Relaxed structures: CoFe8Pt3

In CoFe8Pt3, every Pt atom was replaced by Ni or Pd. Each began in the structure of CoFe8Pt3, and the atoms and the lattice relaxed within its symmetry.

CoFe8Pt3 (P2/m), spin-polarized, relaxed in HSEsol:
{"group": "P2/m", "cell": {"a": 5.151, "b": 3.851, "c": 8.08, "beta": 100.01}, "sites": [["Co", "1h", 0.5, 0.5, 0.5], ["Fe", "1a", 0, 0, 0], ["Fe", "1f", 0, 0.5, 0.5], ["Fe", "2m", 0.3467, 0, 0.6607], ["Fe", "2n", 0.1735, 0.5, 0.8336], ["Fe", "2n", 0.334, 0.5, 0.1738], ["Pt", "1d", 0.5, 0, 0], ["Pt", "2m", 0.1532, 0, 0.3322]]}

CoFe8Ni3 (P2/m), spin-polarized, relaxed in HSEsol:
{"group": "P2/m", "cell": {"a": 4.933, "b": 3.983, "c": 7.082, "beta": 92.32}, "sites": [["Co", "1h", 0.5, 0.5, 0.5], ["Fe", "1a", 0, 0, 0], ["Fe", "1f", 0, 0.5, 0.5], ["Fe", "2m", 0.3413, 0, 0.6686], ["Fe", "2n", 0.167, 0.5, 0.8329], ["Fe", "2n", 0.3317, 0.5, 0.1676], ["Ni", "1d", 0.5, 0, 0], ["Ni", "2m", 0.1592, 0, 0.3412]]}

CoFe8Pd3 (P2/m), spin-polarized, relaxed in HSEsol:
{"group": "P2/m", "cell": {"a": 5.134, "b": 3.877, "c": 7.989, "beta": 99.08}, "sites": [["Co", "1h", 0.5, 0.5, 0.5], ["Fe", "1a", 0, 0, 0], ["Fe", "1f", 0, 0.5, 0.5], ["Fe", "2m", 0.347, 0, 0.661], ["Fe", "2n", 0.1731, 0.5, 0.8344], ["Fe", "2n", 0.3338, 0.5, 0.1743], ["Pd", "1d", 0.5, 0, 0], ["Pd", "2m", 0.1528, 0, 0.3325]]}

CoFe8Ni3 (P2/m), held on the lattice of CoFe8Pt3, spin-polarized, relaxed in PBEsol:
{"group": "P2/m", "cell": {"a": 5.156, "b": 3.683, "c": 8.163, "beta": 107.7}, "sites": [["Co", "1h", 0.5, 0.5, 0.5], ["Fe", "1a", 0, 0, 0], ["Fe", "1f", 0, 0.5, 0.5], ["Fe", "2m", 0.3519, 0, 0.6614], ["Fe", "2n", 0.186, 0.5, 0.8332], ["Fe", "2n", 0.3154, 0.5, 0.1705], ["Ni", "1d", 0.5, 0, 0], ["Ni", "2m", 0.1527, 0, 0.3338]]}

CoFe8Ni3 (P2/m), held on the lattice of CoFe8Pt3, spin-polarized, relaxed in HSEsol:
{"group": "P2/m", "cell": {"a": 5.151, "b": 3.847, "c": 8.094, "beta": 100.21}, "sites": [["Co", "1h", 0.5, 0.5, 0.5], ["Fe", "1a", 0, 0, 0], ["Fe", "1f", 0, 0.5, 0.5], ["Fe", "2m", 0.3532, 0, 0.6593], ["Fe", "2n", 0.184, 0.5, 0.8325], ["Fe", "2n", 0.3158, 0.5, 0.174], ["Ni", "1d", 0.5, 0, 0], ["Ni", "2m", 0.1507, 0, 0.341]]}
